Trigonal Gd2Mn17C3 from first principles

The starting structure is Materials Project mp-1193010.

VASP relaxed the atoms and the lattice in PBE+U, with PBE PAW potentials (C, Mn_pv, Gd), a 520 eV cutoff, Gaussian smearing of 0.1 eV, U = 6 eV on Gd f and 4×4×4 k-points along the computed cell's own vectors. The spins are collinear and spin–orbit coupling is left out, so no moment has an orbital part. An atom's moment is the part within a sphere round it, so the atoms' moments needn't add up to the cell's. In a test, such moments on V to Ni lay typically 0.2 to 0.4 μB from measured ordered moments. In a test, a search of spin orders like the one below ended with antiparallel spins for three in four known antiferromagnets, and with parallel ones for seven in eight ferromagnets.

Computing times, on virtual CPUs of a shared server
Method | k-points | Work | Runs | Total CPU time
PBE+U (VASP) | 4×4×4 | 1 cell of 22 atoms, relaxed | 10 | 43 h
A total includes any relaxation, mostly from another method's geometry, and further runs for band edges, spin states, other properties or references, whose cells and meshes can differ.

The PBE+U formation energy is against the pure elements, each relaxed by the same method, and has no fitted corrections. In a test on known compounds, such values lay typically 0.05 eV per atom from measured enthalpies, and over 0.18 in one case of ten. It doesn't show whether the crystal is stable against other compounds.

The crystal is trigonal, R-3m (No. 166, hexagonal axes), with a = 8.594 Å, c = 12.502 Å. These and the sites are of the conventional cell, and the computed one has 22 atoms.

Element | Site | Position | Spin moment in PBE+U (μB)
C | 9e | 0, 1/2, 0 | −0.08
Mn | 9d | 0, 1/2, 1/2 | −1.56
Mn | 18f | 0, 0.2799, 0 | 0.22
Mn | 18h | 0.1565, 0.3130, 0.1810 | 1.86
Mn | 6c | 0, 0, 0.0934 | −1.63
Gd | 6c | 0, 0, 0.3512 | 6.86

Property | Method and value
Net spin moment of the 22-atom cell | PBE+U gives 18.46 μB
Formation energy | PBE+U gives −0.068 eV/atom
Volume | PBE+U gives 12.12 Å³ per atom

In PBE+U the state given has antiparallel spins that don't cancel, and no gap or one of under 0.1 eV. Its spins started with sizes of 4 μB on Mn and 7 μB on Gd. The crystal was first relaxed from a start with the spin of Gd opposed to those of the 3d metals, and one other pattern of signs was then tried at that geometry. That lay 1 meV per atom of Gd or Mn below the first state, so it was relaxed in its turn and is the one given. The first had antiparallel spins that don't cancel, with a net moment of 5.15 μB for this cell. So small a difference leaves the true order open. The relaxation kept the symmetry of the atoms and their starting spins. Any distortions of under 0.02 Å were then averaged out.